Computed properties of Au6In2Ge (C2/m)

This crystal was built from Au6In2Sn (C2/m) by replacing Sn by Ag, then replacing Ag by Ge.

The DFT code relaxed the cell in PBEsol, with the DFT code's soft PAW datasets, plane waves to 420 eV, Gaussian smearing of 0.1 eV. A copy was also relaxed with the hybrid HSE06 and the machine-learned potential SevenNet-l3i5.

Computing times, on virtual CPUs of a shared AMD EPYC server
Method | k-points | One run
PBEsol | 8×8×8 | 2.3 min on 1 CPU
r2SCAN | 8×8×8 | 86 s on 2 CPUs
HSE06 | 8×8×8 | 66 s on 16 CPUs
SevenNet-l3i5 | n/a | under 1 s on 1 CPU
One run is the wall time to compute the 9-atom cell from scratch, at fixed geometry with those k-points, plus any analysis of its bands, orbitals and charges, which differs between methods.

HSE06 tends to make a metal's bands too wide and its moments too large, so a GGA is often nearer to measurement. The density of states is a broadened average over interpolated bands, and can be 20% or more from the value at the Fermi level itself.

The crystal is monoclinic (C2/m). Its primitive cell in JSON:
{"lattice_angstrom": [[2.3435, 0.0, -4.3171], [-4.9334, 0.0, 0.0767], [-2.4667, 7.8415, 0.0383]], "species": ["In", "In", "Ge", "Au", "Au", "Au", "Au", "Au", "Au"], "fractional": [[0.0, 0.6655, 0.669], [0.0, 0.3345, 0.331], [0.5, 0.0, 0.0], [0.8341, 0.6668, 0.0], [0.1659, 0.3332, 0.0], [0.6662, 0.669, 0.3288], [0.3338, 0.331, 0.6712], [0.3338, 0.0022, 0.3288], [0.6662, 0.9978, 0.6712]]}

Formation energy (eV/atom): PBEsol gives −0.071, HSE06 gives −0.056, SevenNet-l3i5 gives −0.083
Volume per atom (Å³): PBEsol gives 18.40, HSE06 gives 19.16, SevenNet-l3i5 gives 19.63
Density of states at E_F (states/eV per atom): PBEsol gives 0.33, HSE06 gives 0.26
Highest phonon at Γ (cm⁻¹): PBEsol gives 148, SevenNet-l3i5 gives 149

It has no band gap in PBEsol. It has none in HSE06 either.

At 0 K, PBEsol finds a vibration that is very soft or unstable.